Crystal record: In5NP3As (Cm)

The starting structure is that of InP (F-43m), with 1/5 of the P replaced by As and 1/5 of the P replaced by N in one ordered arrangement.

Method
VASP relaxed the cell in PBE, with PBE PAW potentials (N, P, As, In_d), a 520 eV cutoff, Gaussian smearing of 0.1 eV. A copy was also relaxed with the machine-learned potential PET-OMat-S.

Computing times, on virtual CPUs of a shared server
Method | k-points | One run
PBE (VASP) | 8×6×8 | 4 min on 8 CPUs
PET-OMat-S | n/a | under 1 s on 1 CPU
One run is the wall time to compute the 10-atom cell from scratch, at fixed geometry with those k-points, plus any analysis of its bands, orbitals and charges, which differs between methods.

The formation energy's elemental references include orthorhombic P.

Structure
data_In5NP3As
_symmetry_space_group_name_H-M 'Cm'
_symmetry_Int_Tables_number 8
_cell_length_a 21.52
_cell_length_b 4.108
_cell_length_c 5.773
_cell_angle_alpha 90
_cell_angle_beta 105.56
_cell_angle_gamma 90
loop_
_atom_site_label
_atom_site_fract_x
_atom_site_fract_y
_atom_site_fract_z
N1 0.2987 0 0.0549
P1 0.8923 0 0.6473
P2 0.7081 0 0.4616
P3 0.1074 0 0.8536
As1 0.4937 0 0.2431
In1 0.0009 0 0.9703
In2 0.3831 0 0.3728
In3 0.8 0 0.8593
In4 0.2131 0 0.1998
In5 0.6027 0 0.5874

Properties
Property | Method and value
Formation energy (eV/atom) | PBE gives −0.099, PET-OMat-S gives −0.110
Volume per atom (Å³) | PBE gives 24.58, PET-OMat-S gives 24.57
Bulk modulus (GPa) | PET-OMat-S gives 62

It has no band gap in PBE.

Stability
At 0 K, PET-OMat-S finds no imaginary vibration in a supercell of 80 atoms.